Relaxed structures: TiSe2

One point defect at a time was put into TiSe2: Se vacancy; Ti vacancy; O interstitial. The perfect cell has 27 atoms. Its lattice was held, and the atoms relaxed.

A neutral O interstitial in TiSe2 (P-3m1), 27-atom cell, relaxed in PBE+D3(BJ) (VASP):
28
Lattice="0 -6.0332 5.8621 -5.2249 -3.0166 -5.8621 5.2249 -3.0166 -5.8621" pbc="T T T"
Se -1.706 -5.082 -7.394
Se 1.742 -4.95 -7.387
Se 0.077 -7.983 -7.331
Ti 1.742 -3.025 -5.861
Ti -1.66 -8.972 -5.82
Ti -3.483 -6.028 -5.831
Ti -0.029 -5.895 -5.796
Ti 3.512 -5.895 -5.796
Ti 1.742 -8.786 -5.636
Se -1.736 -6.931 -4.261
Se -3.483 -3.966 -4.309
Se -0.063 -3.897 -4.333
Se 3.546 -3.897 -4.333
Se -0.073 -9.97 -4.202
Se 1.742 -6.871 -4.166
Se -3.483 -8.599 -2.181
Se -0.017 -7.947 -1.507
Se 3.501 -7.947 -1.507
Se -1.819 -4.967 -1.469
Se 1.742 -4.984 -1.49
Se -0.036 -2.065 -1.532
O -3.483 -7.665 -0.376
Ti -5.057 -8.926 -0.131
Ti -1.91 -8.926 -0.131
Ti -0.082 -5.956 0.042
Se 1.742 -6.981 1.546
Se -0.006 -3.914 1.601
Se -1.669 -6.954 1.66
